Relaxed structures: RhBiS

In RhBiS, a fraction x of the Bi atoms was replaced by P. Every composition used one cell of 12 atoms with 4 of these sites, and the atoms and the lattice relaxed.

RhBiS (P213), relaxed in PBEsol (VASP):
{"group": "P2_13", "cell": {"a": 6.118}, "sites": [["Bi", "4a", 0.1294, 0.6294, 0.8706], ["Rh", "4a", 0.0248, 0.0248, 0.0248], ["S", "4a", 0.1193, 0.8807, 0.3807]]}

Rh4Bi3PS4 (R3), relaxed in PBEsol (VASP):
{"group": "R3", "cell": {"a": 8.414, "c": 10.66}, "sites": [["Bi", "9b", 0.0824, 0.4106, 0.5404], ["P", "3a", 0, 0, 0.3824], ["Rh", "3a", 0, 0, 0.0202], ["Rh", "9b", 0.0182, 0.5338, 0.9973], ["S", "3a", 0, 0, 0.6022], ["S", "9b", 0.0908, 0.6691, 0.794]]}

Rh4Bi3PS4 (R3), relaxed in r2SCAN (VASP):
{"group": "R3", "cell": {"a": 8.536, "c": 10.707}, "sites": [["Bi", "9b", 0.0803, 0.411, 0.5404], ["P", "3a", 0, 0, 0.3853], ["Rh", "3a", 0, 0, 0.0168], ["Rh", "9b", 0.0236, 0.5338, 0.9987], ["S", "3a", 0, 0, 0.5993], ["S", "9b", 0.0926, 0.6708, 0.7938]]}

Rh2BiPS2 (P21), relaxed in PBEsol (VASP):
{"group": "P2_1", "cell": {"a": 5.868, "b": 5.874, "c": 5.956, "beta": 92.75}, "sites": [["Bi", "2a", 0.3691, 0.3787, 0.1214], ["P", "2a", 0.1097, 0.6153, 0.6312], ["Rh", "2a", 0.0224, 0.0034, 0.7309], ["Rh", "2a", 0.487, 0.4899, 0.7185], ["S", "2a", 0.1115, 0.8892, 0.1576], ["S", "2a", 0.379, 0.1234, 0.6175]]}

Rh2BiPS2 (P21), relaxed in r2SCAN (VASP):
{"group": "P2_1", "cell": {"a": 5.918, "b": 5.927, "c": 6.042, "beta": 92.13}, "sites": [["Bi", "2a", 0.3713, 0.3799, 0.1237], ["P", "2a", 0.1078, 0.6122, 0.6322], ["Rh", "2a", 0.0197, 0.0013, 0.7242], ["Rh", "2a", 0.4827, 0.4926, 0.72], ["S", "2a", 0.1095, 0.8908, 0.1617], ["S", "2a", 0.3814, 0.1231, 0.6181]]}

Rh4BiP3S4 (R3), relaxed in PBEsol (VASP):
{"group": "R3", "cell": {"a": 8.258, "c": 9.703}, "sites": [["Bi", "3a", 0, 0, 0.3732], ["P", "9b", 0.0182, 0.2561, 0.8727], ["Rh", "3a", 0, 0, 0.9977], ["Rh", "9b", 0.1678, 0.3524, 0.3323], ["S", "3a", 0, 0, 0.6285], ["S", "9b", 0.0884, 0.6895, 0.7951]]}

Rh4BiP3S4 (R3), relaxed in r2SCAN (VASP):
{"group": "R3", "cell": {"a": 8.318, "c": 9.841}, "sites": [["Bi", "3a", 0, 0, 0.3751], ["P", "9b", 0.0204, 0.257, 0.8715], ["Rh", "3a", 0, 0, 0.9948], ["Rh", "9b", 0.1646, 0.3516, 0.3334], ["S", "3a", 0, 0, 0.6271], ["S", "9b", 0.0893, 0.6914, 0.796]]}

RhPS (P213), relaxed in PBEsol (VASP):
{"group": "P2_13", "cell": {"a": 5.615}, "sites": [["P", "4a", 0.1111, 0.6111, 0.8889], ["Rh", "4a", 0.0046, 0.4954, 0.5046], ["S", "4a", 0.1111, 0.8889, 0.3889]]}
